Relaxed structures: HfTiSSe3

One point defect at a time was put into HfTiSSe3: S vacancy; Ti interstitial. The perfect cell has 24 atoms. Its lattice was held, and the atoms relaxed.

A neutral S vacancy in HfTiSSe3 (P3m1), 24-atom cell, relaxed in PBE+D3(BJ) (VASP):
{"group": "P3m1", "cell": {"a": 7.155, "c": 11.746}, "sites": [["Hf", "1c", "2/3", "1/3", 0.5067], ["Hf", "3d", 0.1668, 0.3335, 0.5018], ["S", "3d", 0.0026, 0.5013, 0.8776], ["Se", "1a", 0, 0, 0.3616], ["Se", "1b", "1/3", "2/3", 0.1418], ["Se", "1b", "1/3", "2/3", 0.6414], ["Se", "3d", 0.3211, 0.1606, 0.1105], ["Se", "3d", 0.3307, 0.1653, 0.6436], ["Se", "3d", 0.5017, 0.0034, 0.3631], ["Ti", "1c", "2/3", "1/3", 0.9887], ["Ti", "3d", 0.1884, 0.3768, 0.9967]]}

A neutral Ti interstitial in HfTiSSe3 (P3m1), 24-atom cell, relaxed in PBE+D3(BJ) (VASP):
{"group": "P3m1", "cell": {"a": 7.155, "c": 11.746}, "sites": [["Hf", "1c", "2/3", "1/3", 0.5028], ["Hf", "3d", 0.1634, 0.3268, 0.5077], ["S", "1a", 0, 0, 0.8857], ["S", "3d", 0.5011, 0.0022, 0.8759], ["Se", "1a", 0, 0, 0.364], ["Se", "1b", "1/3", "2/3", 0.1225], ["Se", "1b", "1/3", "2/3", 0.6416], ["Se", "3d", 0.0084, 0.5042, 0.362], ["Se", "3d", 0.3224, 0.1612, 0.1224], ["Se", "3d", 0.336, 0.168, 0.6458], ["Ti", "1c", "2/3", "1/3", 0.2356], ["Ti", "1c", "2/3", "1/3", 0.9968], ["Ti", "3d", 0.1745, 0.349, 0.9841]]}
